Relaxed structures: HgGeSe

Biaxial strain was applied to HgGeSe in the (001) plane. Positive strain is tensile. Indices refer to the conventional cell of the ordered crystal (Pmn21). The atoms and the rest of the lattice relaxed, so that the only stress is the imposed one.

HgGeSe (Pmn21), relaxed in LDA (VASP):
{"group": "Pmn2_1", "cell": {"a": 3.722, "b": 6.944, "c": 5.494}, "sites": [["Ge", "2a", 0, 0.6358, 0.5084], ["Hg", "2a", 0, 0.0418, 0.0027], ["Se", "2a", 0, 0.6234, 0.0372]]}

HgGeSe (Pmn21), relaxed in r2SCAN (VASP) (doubtful: it relaxed to a cell whose proportions differ from the given one's by over 8%):
{"group": "Pmn2_1", "cell": {"a": 3.672, "b": 7.71, "c": 5.878}, "sites": [["Ge", "2a", 0, 0.6252, 0.5435], ["Hg", "2a", 0, 0.0322, 0.9003], ["Se", "2a", 0, 0.5995, 0.1047]]}

HgGeSe (Pmn21), +1.2% biaxial strain in the (001) plane, relaxed in PBEsol (GPAW) (doubtful):
{"group": "Pmn2_1", "cell": {"a": 3.789, "b": 7.194, "c": 5.553}, "sites": [["Ge", "2a", 0, 0.6275, 0.5073], ["Hg", "2a", 0, 0.0465, 0.0023], ["Se", "2a", 0, 0.6186, 0.0388]]}

HgGeSe (Pmn21), +1.2% biaxial strain in the (001) plane, relaxed in LDA (VASP):
{"group": "Pmn2_1", "cell": {"a": 3.764, "b": 7.028, "c": 5.5}, "sites": [["Ge", "2a", 0, 0.6339, 0.5092], ["Hg", "2a", 0, 0.0427, 0.0005], ["Se", "2a", 0, 0.6193, 0.0387]]}

HgGeSe (Pmn21), +1.2% biaxial strain in the (001) plane, relaxed in r2SCAN (VASP) (doubtful: it relaxed to a cell whose proportions differ from the given one's by over 8%):
{"group": "Pmn2_1", "cell": {"a": 3.717, "b": 7.806, "c": 5.842}, "sites": [["Ge", "2a", 0, 0.6212, 0.5349], ["Hg", "2a", 0, 0.0379, 0.9197], ["Se", "2a", 0, 0.6002, 0.0937]]}

HgGeSe (Pmn21), +2.4% biaxial strain in the (001) plane, relaxed in PBEsol (GPAW):
{"group": "Pmn2_1", "cell": {"a": 3.834, "b": 7.279, "c": 5.553}, "sites": [["Ge", "2a", 0, 0.6222, 0.5085], ["Hg", "2a", 0, 0.0503, 0.9998], ["Se", "2a", 0, 0.618, 0.0401]]}

HgGeSe (Pmn21), +2.4% biaxial strain in the (001) plane, relaxed in LDA (VASP):
{"group": "Pmn2_1", "cell": {"a": 3.809, "b": 7.112, "c": 5.493}, "sites": [["Ge", "2a", 0, 0.6314, 0.5085], ["Hg", "2a", 0, 0.0445, 0.0028], ["Se", "2a", 0, 0.6171, 0.0371]]}

HgGeSe (Pmn21), +2.4% biaxial strain in the (001) plane, relaxed in r2SCAN (VASP) (doubtful: it relaxed to a cell whose proportions differ from the given one's by over 8%):
{"group": "Pmn2_1", "cell": {"a": 3.761, "b": 7.899, "c": 5.809}, "sites": [["Ge", "2a", 0, 0.6164, 0.5254], ["Hg", "2a", 0, 0.0444, 0.9413], ["Se", "2a", 0, 0.6015, 0.0818]]}

HgGeSe (Pmn21), +3.6% biaxial strain in the (001) plane, relaxed in PBEsol (GPAW) (doubtful):
{"group": "Pmn2_1", "cell": {"a": 3.879, "b": 7.365, "c": 5.552}, "sites": [["Ge", "2a", 0, 0.6181, 0.5073], ["Hg", "2a", 0, 0.0557, 0.0028], ["Se", "2a", 0, 0.6166, 0.0382]]}

HgGeSe (Pmn21), +3.6% biaxial strain in the (001) plane, relaxed in LDA (VASP):
{"group": "Pmn2_1", "cell": {"a": 3.853, "b": 7.195, "c": 5.478}, "sites": [["Ge", "2a", 0, 0.6234, 0.5092], ["Hg", "2a", 0, 0.0506, 0.0041], ["Se", "2a", 0, 0.6194, 0.0352]]}

HgGeSe (Pmn21), +3.6% biaxial strain in the (001) plane, relaxed in r2SCAN (VASP) (doubtful: it relaxed to a cell whose proportions differ from the given one's by over 8%):
{"group": "Pmn2_1", "cell": {"a": 3.805, "b": 7.991, "c": 5.787}, "sites": [["Ge", "2a", 0, 0.6126, 0.5183], ["Hg", "2a", 0, 0.0496, 0.9568], ["Se", "2a", 0, 0.6015, 0.0733]]}

HgGeSe (Pmn21), +3.6% biaxial strain in the (001) plane, other dimensions held, relaxed in PBEsol (GPAW) (doubtful):
{"group": "Pmn2_1", "cell": {"a": 3.879, "b": 7.365, "c": 5.56}, "sites": [["Ge", "2a", 0, 0.618, 0.507], ["Hg", "2a", 0, 0.0557, 0.0029], ["Se", "2a", 0, 0.6166, 0.0386]]}

HgGeSe (Pmn21), +3.6% biaxial strain in the (001) plane, other dimensions held, relaxed in LDA (VASP):
{"group": "Pmn2_1", "cell": {"a": 3.853, "b": 7.195, "c": 5.494}, "sites": [["Ge", "2a", 0, 0.6246, 0.5089], ["Hg", "2a", 0, 0.0494, 0.003], ["Se", "2a", 0, 0.618, 0.0365]]}

HgGeSe (Pmn21), +3.6% biaxial strain in the (001) plane, other dimensions held, relaxed in r2SCAN (VASP) (doubtful: it relaxed to a cell whose proportions differ from the given one's by over 8%):
{"group": "Pmn2_1", "cell": {"a": 3.805, "b": 7.991, "c": 5.877}, "sites": [["Ge", "2a", 0, 0.6165, 0.5248], ["Hg", "2a", 0, 0.0445, 0.937], ["Se", "2a", 0, 0.5967, 0.0866]]}
